Computed properties of Lu2BiAlO6 (I4/m)

This crystal was built from La2ScAlO6 (I4/m; itself made from LaAlO3 by substitution) by replacing La by Lu, then replacing Sc by Bi.

How was it computed?
Structure relaxed by PBEsol in the program VASP. Also run on that structure: TPSS (VASP). Relaxed separately: the machine-learned potential SevenNet-0.

Computing times, on virtual CPUs of a shared server
Method | k-points | One run
PBEsol (VASP) | 8×8×8 | 2.3 min on 4 CPUs
TPSS (VASP) | 8×8×8 | 18 min on 4 CPUs
SevenNet-0 | n/a | under 1 s on 1 CPU
One run is the wall time to compute the 10-atom cell from scratch, at fixed geometry with those k-points, plus any analysis of its bands, orbitals and charges, which differs between methods.

A machine-learned potential finds that this structure, once disturbed, distorts and gains at least 330 meV per atom. Spin-orbit coupling is left out of the properties listed below, though the crystal holds Bi.

Where are the atoms?
The crystal is tetragonal (I4/m). Its primitive cell in POSCAR format:
Lu2BiAlO6
1.0
2.817 -2.817 3.9471
-2.817 2.817 3.9471
-2.817 -2.817 -3.9471
O Al Bi Lu
6 1 1 2
Direct
0.8182 0.3708 0.189
0.1818 0.6292 0.811
0.3708 0.1818 0.5525
0.6292 0.8182 0.4475
0.7261 0.7261 0
0.2739 0.2739 0
0.5 0.5 0
0 0 0
0.75 0.25 0.5
0.25 0.75 0.5

What does the calculation predict?
Band gap (eV): PBEsol gives 1.26, TPSS gives 1.20
Formation energy (eV/atom): PBEsol gives −2.467
Volume per atom (Å³): PBEsol gives 12.53, SevenNet-0 gives 12.88
Harmonic-mean electron mass (m_e): PBEsol gives 0.520, TPSS gives 0.485

In PBEsol the gap is indirect; the valence edge is mainly O p and Bi s; the conduction edge is mainly Lu s and Lu d.

What is known of its stability?
At 0 K, SevenNet-0 finds it unstable, with imaginary vibration at the zone centre (down to 299i cm⁻¹).